Relaxed structures from a DFT study of Li on Cd's site in CdSe (P63mc)

They can include metastable forms and reference structures, such as a clean host or a free molecule. Learned potentials proposed many of the starting structures, and made any amorphous part.

A periodic cell (Cd23LiSe24, charge -1), relaxed in r2SCAN+rVV10:
48
Lattice="8.6326 0 -7.0431 -4.3163 7.476 -7.0431 4.3163 7.476 7.0431" pbc="T T T"
Cd 4.325 4.995 -10.564
Cd 6.423 8.742 -10.571
Se 4.32 4.974 -7.913
Se 2.148 8.728 -7.92
Se 6.474 8.712 -7.913
Cd 6.525 6.196 -7.064
Cd -2.155 6.289 -7.065
Li 8.63 2.499 -7.027
Cd 2.16 6.229 -7.048
Cd 4.314 9.966 -7.046
Se 8.642 2.494 -4.483
Se 4.314 2.479 -4.401
Se -2.145 6.232 -4.403
Se 2.152 6.223 -4.396
Se 6.489 6.22 -4.399
Se -0.009 9.96 -4.401
Se 4.319 9.967 -4.392
Se 8.645 9.967 -4.395
Se 6.479 13.719 -4.399
Cd 2.165 1.25 -3.452
Cd 6.527 1.287 -3.537
Cd 8.648 4.926 -3.523
Cd -0.006 4.985 -3.457
Cd 4.323 4.976 -3.524
Cd 2.15 8.722 -3.522
Cd 6.484 8.714 -3.525
Cd 10.794 8.715 -3.453
Cd 4.321 12.471 -3.526
Se 4.304 4.978 -0.872
Se 8.639 4.987 -0.867
Se 2.161 8.713 -0.873
Se 6.471 8.724 -0.874
Se 0 12.467 -0.873
Se 4.312 12.458 -0.875
Se 2.067 1.293 -0.838
Se 0 4.884 -0.844
Se 10.876 8.772 -0.839
Cd 4.258 2.454 -0.022
Cd 2.097 6.199 -0.018
Cd 6.465 6.224 -0.005
Cd 10.791 6.293 -0.021
Cd 8.679 9.924 -0.021
Cd 0 9.971 -0.003
Cd 4.312 9.969 0.024
Se 2.151 6.238 2.642
Se 6.47 6.238 2.648
Se 4.319 9.967 2.657
Cd 4.306 4.982 3.518

A periodic cell (Cd23LiSe24, charge +1), relaxed in r2SCAN+rVV10:
48
Lattice="8.6326 0 -7.0431 -4.3163 7.476 -7.0431 4.3163 7.476 7.0431" pbc="T T T"
Cd 6.372 8.711 -10.522
Se 2.2 8.752 -7.962
Se 4.315 5.023 -7.918
Se 6.461 8.699 -7.884
Cd 4.368 10.039 -7.056
Cd 6.514 6.218 -7.008
Cd 2.147 6.287 -7.029
Cd 6.643 13.607 -7.046
Cd 8.668 9.751 -6.909
Cd 0.422 10.242 -6.861
Li 8.662 2.903 -6.751
Cd 3.82 2.789 -6.747
Se 8.641 2.565 -4.36
Se 2.183 6.241 -4.406
Se 6.489 6.217 -4.369
Se -2.182 6.257 -4.426
Se -0.033 9.892 -4.368
Se 4.329 10.005 -4.402
Se 6.519 13.716 -4.412
Se 8.741 9.898 -4.27
Se 4.244 2.422 -4.225
Cd 6.558 1.259 -3.582
Cd 6.487 8.726 -3.585
Cd 4.343 12.506 -3.557
Cd 4.328 4.988 -3.537
Cd -0.01 5.08 -3.501
Cd 2.191 8.723 -3.524
Cd -0.019 12.404 -3.517
Cd 8.657 12.429 -3.539
Cd 8.642 4.999 -3.432
Se 1.22 1.054 -0.967
Se 11.751 8.532 -0.993
Se -0.028 4.993 -0.905
Se 4.299 5.049 -0.89
Se 2.189 8.665 -0.894
Se 6.456 8.738 -0.923
Se -0.005 12.165 -0.891
Se 4.277 12.602 -0.915
Se 8.669 5.1 -0.8
Cd 4.271 10.063 -0.164
Cd 2.079 6.195 0.019
Cd 6.463 6.282 0.031
Cd 2.001 13.581 -0.008
Se 4.342 10.127 2.473
Se 2.166 6.201 2.656
Se 6.441 6.202 2.655
Cd 2.372 8.699 3.432
Cd 6.277 8.693 3.479

A periodic cell (Cd47LiSe48, charge -1), relaxed in r2SCAN+rVV10:
96
Lattice="0 0 14.0861 12.9489 7.476 0 0 14.9521 0" pbc="T T T"
Li 0 2.496 0.014
Cd 4.315 9.966 0.002
Cd 8.631 17.444 0.001
Se 0.004 2.494 2.539
Se 2.148 6.227 2.642
Se 10.79 6.248 2.642
Se 8.643 9.958 2.641
Se 2.163 13.719 2.641
Se 10.809 13.699 2.642
Se 4.306 17.433 2.642
Se 6.472 6.226 2.65
Se 0.001 9.973 2.651
Se 4.318 9.968 2.655
Se 6.481 13.703 2.651
Se 8.634 17.444 2.654
Cd 2.097 1.278 3.506
Cd 0.007 4.914 3.508
Cd 4.304 4.974 3.509
Cd 8.645 4.994 3.518
Cd 2.156 8.712 3.519
Cd 6.487 8.723 3.52
Cd 10.854 8.763 3.502
Cd 0 12.478 3.508
Cd 4.309 12.469 3.519
Cd 8.65 12.451 3.508
Cd 6.464 16.201 3.519
Cd 10.795 16.184 3.518
Se 2.156 1.247 6.162
Se 0.002 4.98 6.163
Se 4.315 4.982 6.166
Se 8.636 4.986 6.173
Se 2.159 8.72 6.174
Se 6.478 8.722 6.174
Se 10.796 8.725 6.159
Se 0.001 12.463 6.166
Se 4.316 12.461 6.173
Se 8.636 12.458 6.165
Se 6.473 16.199 6.173
Se 10.792 16.195 6.173
Cd 0.001 9.972 7.05
Cd 6.479 13.704 7.05
Cd 0.001 2.491 7.062
Cd 4.307 2.489 7.055
Cd 2.154 6.223 7.056
Cd 6.473 6.227 7.05
Cd 10.795 6.241 7.054
Cd 4.318 9.968 7.052
Cd 8.645 9.965 7.055
Cd 2.156 13.715 7.056
Cd 10.798 13.698 7.054
Cd 8.634 17.444 7.051
Se 0.001 2.492 9.694
Se 4.306 2.486 9.701
Se 2.147 6.222 9.702
Se 6.47 6.226 9.698
Se 10.792 6.243 9.7
Se 0 9.973 9.698
Se 4.317 9.968 9.7
Se 8.646 9.96 9.701
Se 2.158 13.72 9.701
Se 6.48 13.703 9.698
Se 10.801 13.699 9.7
Se 8.633 17.444 9.7
Cd 2.148 1.254 10.648
Cd 4.307 4.979 10.587
Cd 8.638 4.989 10.579
Cd 2.156 8.715 10.578
Cd 6.482 8.723 10.577
Cd 10.805 8.727 10.649
Cd 12.947 12.446 10.646
Cd 0.001 12.47 10.585
Cd 4.311 12.465 10.578
Cd 8.641 12.453 10.586
Cd 6.468 16.199 10.579
Cd 10.793 16.191 10.579
Se 4.304 4.976 13.229
Se 8.643 4.99 13.224
Se 2.156 8.71 13.224
Se 6.482 8.724 13.222
Se -0.001 12.47 13.227
Se 4.306 12.465 13.223
Se 8.641 12.451 13.228
Se 6.463 16.203 13.224
Se 10.789 16.184 13.224
Se 2.056 1.302 13.256
Se -0.001 4.869 13.254
Se 10.89 8.78 13.256
Cd 4.248 2.453 14.066
Cd 2.092 6.191 14.066
Cd 6.465 6.222 14.082
Cd 10.793 6.304 14.065
Cd 8.695 9.927 14.064
Cd 6.482 13.701 14.083
Cd 10.852 13.665 14.066
Cd 2.157 13.778 14.064
Cd 12.947 17.452 14.083

A periodic cell (Cd47LiSe48, charge +1), relaxed in r2SCAN+rVV10:
96
Lattice="0 0 14.0861 12.9489 7.476 0 0 14.9521 0" pbc="T T T"
Cd 2.093 6.227 0.042
Cd 4.269 10.037 0.006
Cd 10.828 13.693 0.04
Cd 8.656 17.523 0.004
Cd 6.456 6.274 0.06
Cd 6.467 13.741 0.065
Cd 12.928 17.217 0.058
Cd 4.753 2.776 0.216
Cd 8.2 10.235 0.216
Li 0.012 2.882 0.291
Se 4.326 9.966 2.645
Se 2.132 13.68 2.619
Se 8.589 17.447 2.645
Se 10.785 21.163 2.619
Se 2.153 6.217 2.675
Se 6.437 6.209 2.691
Se 8.642 9.922 2.727
Se 12.929 10.014 2.678
Se 6.478 13.689 2.698
Se 10.761 13.694 2.672
Se 4.272 17.393 2.714
Se 12.929 17.393 2.679
Cd 2.039 1.206 3.514
Cd 8.626 4.981 3.528
Cd 2.168 8.709 3.529
Cd 10.867 8.686 3.527
Cd 4.292 12.452 3.532
Cd 10.739 16.184 3.528
Cd 12.93 19.9 3.505
Cd 4.278 4.952 3.579
Cd 6.443 8.695 3.591
Cd 8.635 12.438 3.593
Cd 12.93 12.474 3.568
Cd 6.469 16.179 3.587
Se 12.932 19.896 6.146
Se 4.303 4.938 6.219
Se 8.621 4.983 6.165
Se 2.172 8.71 6.167
Se 6.469 8.721 6.227
Se 10.767 8.682 6.162
Se 8.616 12.421 6.228
Se 4.3 12.454 6.17
Se 12.933 12.507 6.191
Se 2.158 16.16 6.155
Se 6.448 16.204 6.226
Se 10.746 16.188 6.166
Cd 12.94 9.977 6.89
Cd 6.463 6.212 7.045
Cd 2.126 13.672 7.03
Cd 6.452 13.699 7.046
Cd 12.935 17.396 6.996
Cd 10.794 21.144 7.043
Cd 2.161 6.229 7.057
Cd 8.651 9.93 7.115
Cd 4.298 9.976 7.075
Cd 10.765 13.712 7.069
Cd 4.267 17.407 7.127
Cd 8.621 17.457 7.064
Se 12.935 10.111 9.531
Se 12.937 17.37 9.642
Se 2.168 6.233 9.697
Se 6.452 6.207 9.698
Se 4.312 9.989 9.718
Se 2.126 13.666 9.675
Se 6.468 13.684 9.7
Se 10.756 13.707 9.706
Se 8.614 17.468 9.711
Se 10.797 21.144 9.685
Se 8.711 9.884 9.785
Se 4.22 17.364 9.793
Cd 1.954 1.215 10.47
Cd 4.295 4.943 10.534
Cd 6.466 8.71 10.513
Cd 10.97 8.689 10.49
Cd 8.621 12.41 10.532
Cd 6.468 16.183 10.521
Cd 12.937 19.847 10.514
Cd 8.619 5.003 10.591
Cd 2.156 8.716 10.567
Cd 4.299 12.48 10.59
Cd 12.939 12.537 10.608
Cd 10.766 16.194 10.567
Se 1.191 1.032 13.095
Se 11.723 8.53 13.109
Se 12.929 19.647 13.149
Se 4.295 5.046 13.199
Se 8.647 5.089 13.24
Se 2.197 8.693 13.208
Se 6.43 8.737 13.186
Se 8.626 12.509 13.194
Se 12.937 12.474 13.218
Se 4.277 12.558 13.241
Se 6.504 16.204 13.193
Se 10.718 16.161 13.209
Cd 1.981 13.566 14.074
Cd 10.942 21.057 14.077

A periodic cell (Cd23LiSe24, charge +1), relaxed in HSE06:
48
Lattice="8.6326 0 -7.0431 -4.3163 7.476 -7.0431 4.3163 7.476 7.0431" pbc="T T T"
Cd 6.377 8.715 -10.528
Se 2.201 8.754 -7.96
Se 4.307 5.019 -7.911
Se 6.46 8.698 -7.885
Cd 4.367 10.038 -7.051
Cd 6.512 6.213 -7.01
Cd 2.14 6.287 -7.032
Cd 6.641 13.604 -7.041
Cd 8.666 9.767 -6.922
Cd 0.423 10.239 -6.862
Cd 3.821 2.784 -6.752
Li 8.656 2.895 -6.754
Se 8.642 2.57 -4.364
Se 2.184 6.24 -4.409
Se 6.486 6.221 -4.369
Se -2.181 6.254 -4.423
Se -0.024 9.895 -4.371
Se 4.331 10.006 -4.397
Se 6.522 13.715 -4.408
Se 8.74 9.896 -4.283
Se 4.24 2.43 -4.237
Cd 6.557 1.263 -3.584
Cd 6.488 8.727 -3.578
Cd 4.339 12.51 -3.561
Cd 4.327 4.991 -3.531
Cd -0.007 5.076 -3.499
Cd 2.193 8.72 -3.524
Cd -0.017 12.399 -3.519
Cd 8.66 12.424 -3.536
Cd 8.644 5.005 -3.433
Se 1.201 1.044 -0.978
Se 11.764 8.52 -1.001
Se -0.023 4.988 -0.898
Se 4.304 5.044 -0.883
Se 2.187 8.669 -0.893
Se 6.45 8.741 -0.913
Se -0.003 12.189 -0.894
Se 4.273 12.592 -0.918
Se 8.667 5.098 -0.8
Cd 4.268 10.06 -0.153
Cd 2.083 6.196 0.021
Cd 6.461 6.284 0.035
Cd 2.004 13.581 -0.006
Se 4.345 10.12 2.484
Se 2.173 6.205 2.66
Se 6.437 6.207 2.658
Cd 2.373 8.701 3.429
Cd 6.28 8.693 3.475

A periodic cell (Cd23LiSe24, charge -1), relaxed in HSE06:
48
Lattice="8.6326 0 -7.0431 -4.3163 7.476 -7.0431 4.3163 7.476 7.0431" pbc="T T T"
Cd 4.325 4.995 -10.564
Cd 6.423 8.742 -10.571
Se 4.32 4.974 -7.913
Se 2.148 8.728 -7.92
Se 6.474 8.712 -7.913
Cd 6.525 6.196 -7.064
Cd -2.155 6.289 -7.065
Li 8.63 2.499 -7.027
Cd 2.16 6.229 -7.048
Cd 4.314 9.966 -7.046
Se 8.642 2.494 -4.483
Se 4.314 2.479 -4.401
Se -2.145 6.232 -4.403
Se 2.152 6.223 -4.396
Se 6.489 6.22 -4.399
Se -0.009 9.96 -4.401
Se 4.319 9.967 -4.392
Se 8.645 9.967 -4.395
Se 6.479 13.719 -4.399
Cd 2.165 1.25 -3.452
Cd 6.527 1.287 -3.537
Cd 8.648 4.926 -3.523
Cd -0.006 4.985 -3.457
Cd 4.323 4.976 -3.524
Cd 2.15 8.722 -3.522
Cd 6.484 8.714 -3.525
Cd 10.794 8.715 -3.453
Cd 4.321 12.471 -3.526
Se 4.304 4.978 -0.872
Se 8.639 4.987 -0.867
Se 2.161 8.713 -0.873
Se 6.471 8.724 -0.874
Se 0 12.467 -0.873
Se 4.312 12.458 -0.875
Se 2.067 1.293 -0.838
Se 0 4.884 -0.844
Se 10.876 8.772 -0.839
Cd 4.258 2.454 -0.022
Cd 2.097 6.199 -0.018
Cd 6.465 6.224 -0.005
Cd 10.791 6.293 -0.021
Cd 8.679 9.924 -0.021
Cd 0 9.971 -0.003
Cd 4.312 9.969 0.024
Se 2.151 6.238 2.642
Se 6.47 6.238 2.648
Se 4.319 9.967 2.657
Cd 4.306 4.982 3.518

A periodic cell (Cd23LiSe24, net moment 1 μB), relaxed in HSE06:
48
Lattice="8.6326 0 -7.0431 -4.3163 7.476 -7.0431 4.3163 7.476 7.0431" pbc="T T T"
Cd 4.324 4.989 -10.568
Cd 6.427 8.732 -10.573
Se 4.331 4.974 -7.919
Se 2.155 8.727 -7.921
Se 6.485 8.71 -7.919
Cd 2.171 6.228 -7.052
Cd 6.54 6.197 -7.068
Cd -2.14 6.287 -7.069
Li 8.641 2.503 -7.02
Cd 4.329 9.963 -7.045
Se 8.642 2.483 -4.485
Se 4.318 2.473 -4.407
Se -2.141 6.226 -4.41
Se 2.154 6.218 -4.403
Se 6.492 6.213 -4.407
Se -0.005 9.958 -4.406
Se 4.321 9.961 -4.398
Se 8.647 9.962 -4.399
Se 6.48 13.714 -4.406
Cd 2.165 1.241 -3.451
Cd 6.524 1.277 -3.53
Cd 8.644 4.915 -3.528
Cd -0.006 4.977 -3.461
Cd 4.321 4.97 -3.532
Cd 2.151 8.713 -3.524
Cd 6.484 8.705 -3.531
Cd 10.796 8.711 -3.459
Cd 4.32 12.463 -3.528
Se 0.012 4.882 -0.85
Se 4.314 4.975 -0.882
Se 8.646 4.983 -0.876
Se 2.17 8.709 -0.88
Se 6.482 8.717 -0.884
Se 0.012 12.464 -0.878
Se 4.321 12.455 -0.883
Se 2.08 1.291 -0.844
Se 10.874 8.762 -0.848
Cd 4.273 2.459 -0.02
Cd 2.115 6.201 -0.016
Cd 6.478 6.221 -0.006
Cd 10.803 6.282 -0.022
Cd 8.684 9.93 -0.023
Cd 0.013 9.97 -0.003
Cd 4.327 9.964 0.016
Se 2.153 6.232 2.638
Se 6.473 6.234 2.641
Se 4.324 9.96 2.647
Cd 4.308 4.977 3.518

A periodic cell (Cd23LiSe24, charge +1), relaxed in DD-RSH-CAM:
48
Lattice="8.6326 0 -7.0431 -4.3163 7.476 -7.0431 4.3163 7.476 7.0431" pbc="T T T"
Cd 6.377 8.715 -10.529
Se 2.2 8.756 -7.961
Se 4.307 5.018 -7.911
Se 6.46 8.696 -7.885
Cd 4.368 10.039 -7.053
Cd 6.512 6.211 -7.01
Cd 2.141 6.29 -7.033
Cd 6.642 13.607 -7.041
Cd 8.665 9.765 -6.921
Cd 0.407 10.23 -6.869
Cd 3.836 2.777 -6.755
Li 8.656 2.899 -6.75
Se 8.642 2.57 -4.368
Se 2.184 6.238 -4.409
Se 6.486 6.22 -4.369
Se -2.18 6.255 -4.423
Se -0.026 9.892 -4.372
Se 4.329 10.006 -4.397
Se 6.523 13.715 -4.408
Se 8.741 9.896 -4.28
Se 4.241 2.427 -4.234
Cd 6.557 1.263 -3.584
Cd 6.487 8.727 -3.578
Cd 4.339 12.511 -3.562
Cd 4.327 4.99 -3.53
Cd -0.007 5.074 -3.5
Cd 2.192 8.718 -3.524
Cd -0.018 12.397 -3.518
Cd 8.66 12.425 -3.535
Cd 8.644 5.005 -3.434
Se 1.194 1.05 -0.973
Se 11.771 8.527 -0.996
Se -0.023 4.982 -0.898
Se 4.303 5.043 -0.883
Se 2.187 8.666 -0.892
Se 6.453 8.744 -0.913
Se -0.002 12.188 -0.892
Se 4.274 12.597 -0.919
Se 8.667 5.1 -0.799
Cd 4.267 10.062 -0.157
Cd 2.083 6.193 0.021
Cd 6.46 6.287 0.033
Cd 2.004 13.584 -0.005
Se 4.347 10.121 2.48
Se 2.173 6.207 2.661
Se 6.435 6.208 2.659
Cd 2.374 8.703 3.431
Cd 6.281 8.694 3.478

A periodic cell (Cd23LiSe24, charge -1), relaxed in DD-RSH-CAM:
48
Lattice="8.6326 0 -7.0431 -4.3163 7.476 -7.0431 4.3163 7.476 7.0431" pbc="T T T"
Cd 4.329 4.996 -10.566
Cd 6.423 8.747 -10.579
Se 4.317 4.974 -7.913
Se 2.143 8.725 -7.919
Se 6.47 8.706 -7.915
Cd 6.528 6.186 -7.066
Cd -2.163 6.295 -7.063
Li 8.625 2.494 -7.027
Cd 2.158 6.226 -7.05
Cd 4.312 9.964 -7.049
Se 8.641 2.495 -4.494
Se 4.315 2.481 -4.398
Se -2.139 6.234 -4.399
Se 2.156 6.224 -4.396
Se 6.489 6.225 -4.399
Se -0.004 9.965 -4.4
Se 4.321 9.971 -4.392
Se 8.65 9.969 -4.393
Se 6.481 13.72 -4.399
Cd 6.531 1.289 -3.541
Cd 8.648 4.923 -3.533
Cd -0.002 4.981 -3.45
Cd 4.326 4.976 -3.526
Cd 2.152 8.721 -3.522
Cd 6.489 8.715 -3.525
Cd 4.325 12.475 -3.525
Cd 2.163 1.256 -3.446
Cd 10.804 8.721 -3.447
Se 4.304 4.976 -0.872
Se 8.638 4.988 -0.87
Se 2.157 8.708 -0.871
Se 6.474 8.723 -0.874
Se -0.003 12.462 -0.872
Se 4.303 12.459 -0.874
Se 2.054 1.297 -0.833
Se -0.004 4.869 -0.837
Se 10.88 8.776 -0.834
Cd 4.249 2.453 -0.025
Cd 2.093 6.189 -0.018
Cd 6.464 6.223 -0.005
Cd 10.791 6.297 -0.022
Cd 8.684 9.926 -0.019
Cd -0.004 9.967 -0.004
Cd 4.312 9.965 0.02
Se 2.153 6.244 2.645
Se 6.474 6.243 2.649
Se 4.322 9.97 2.652
Cd 4.309 4.986 3.517

A periodic cell (Cd23LiSe24, net moment 1 μB), relaxed in DD-RSH-CAM:
48
Lattice="8.6326 0 -7.0431 -4.3163 7.476 -7.0431 4.3163 7.476 7.0431" pbc="T T T"
Cd 4.324 4.989 -10.568
Cd 6.427 8.732 -10.573
Se 4.331 4.974 -7.919
Se 2.155 8.727 -7.921
Se 6.485 8.71 -7.919
Cd 2.171 6.228 -7.052
Cd 6.54 6.197 -7.068
Cd -2.14 6.287 -7.069
Li 8.641 2.503 -7.02
Cd 4.329 9.963 -7.045
Se 8.642 2.483 -4.485
Se 4.318 2.473 -4.407
Se -2.141 6.226 -4.41
Se 2.154 6.218 -4.403
Se 6.492 6.213 -4.407
Se -0.005 9.958 -4.406
Se 4.321 9.961 -4.398
Se 8.647 9.962 -4.399
Se 6.48 13.714 -4.406
Cd 2.165 1.241 -3.451
Cd 6.524 1.277 -3.53
Cd 8.644 4.915 -3.528
Cd -0.006 4.977 -3.461
Cd 4.321 4.97 -3.532
Cd 2.151 8.713 -3.524
Cd 6.484 8.705 -3.531
Cd 10.796 8.711 -3.459
Cd 4.32 12.463 -3.528
Se 0.012 4.882 -0.85
Se 4.314 4.975 -0.882
Se 8.646 4.983 -0.876
Se 2.17 8.709 -0.88
Se 6.482 8.717 -0.884
Se 0.012 12.464 -0.878
Se 4.321 12.455 -0.883
Se 2.08 1.291 -0.844
Se 10.874 8.762 -0.848
Cd 4.273 2.459 -0.02
Cd 2.115 6.201 -0.016
Cd 6.478 6.221 -0.006
Cd 10.803 6.282 -0.022
Cd 8.684 9.93 -0.023
Cd 0.013 9.97 -0.003
Cd 4.327 9.964 0.016
Se 2.153 6.232 2.638
Se 6.473 6.234 2.641
Se 4.324 9.96 2.647
Cd 4.308 4.977 3.518
